Relaxed structures: NbMo

The outermost plane of Mo on both faces of a (100) film of NbMo was replaced by Ta, W or Re. The film has 10 atoms in its cell. They relaxed, at the in-plane lattice that an earlier step gave it.

A (100) film of NbMo, about 8 Å thick, relaxed in PBE (VASP):
10
Lattice="4.5267 0 0 0 4.603 0 0 0 19.4552" pbc="T T F"
Nb 2.263 0 6.561
Mo 0 2.302 6.75
Mo 0 0 8.07
Nb 2.263 2.302 8.079
Nb 2.263 0 9.728
Mo 0 2.302 9.728
Mo 0 0 11.385
Nb 2.263 2.302 11.376
Mo 0 2.302 12.705
Nb 2.263 0 12.894

A (100) film of NbMo, about 8 Å thick, with Ta for the outermost Mo, relaxed in PBE (VASP):
10
Lattice="4.5267 0 0 0 4.603 0 0 0 19.3399" pbc="T T F"
Nb 2.263 0 6.564
Ta 0 2.302 6.593
Mo 0 0 8.023
Nb 2.263 2.302 8.03
Nb 2.263 0 9.67
Mo 0 2.302 9.67
Mo 0 0 11.317
Nb 2.263 2.302 11.31
Ta 0 2.302 12.747
Nb 2.263 0 12.775

A (100) film of NbMo, about 8 Å thick, with W for the outermost Mo, relaxed in PBE (VASP):
10
Lattice="4.5267 0 0 0 4.603 0 0 0 19.3399" pbc="T T F"
Nb 2.263 0 6.499
W 0 2.302 6.707
Mo 0 0 8.012
Nb 2.263 2.302 8.028
Nb 2.263 0 9.67
Mo 0 2.302 9.67
Mo 0 0 11.328
Nb 2.263 2.302 11.312
W 0 2.302 12.633
Nb 2.263 0 12.841

A (100) film of NbMo, about 8 Å thick, with Re for the outermost Mo, relaxed in PBE (VASP):
10
Lattice="4.5267 0 0 0 4.603 0 0 0 19.3399" pbc="T T F"
Nb 2.263 0 6.498
Re 0 2.302 6.76
Mo 0 0 8.001
Nb 2.263 2.302 8.02
Nb 2.263 0 9.67
Mo 0 2.302 9.67
Mo 0 0 11.339
Nb 2.263 2.302 11.32
Re 0 2.302 12.58
Nb 2.263 0 12.842
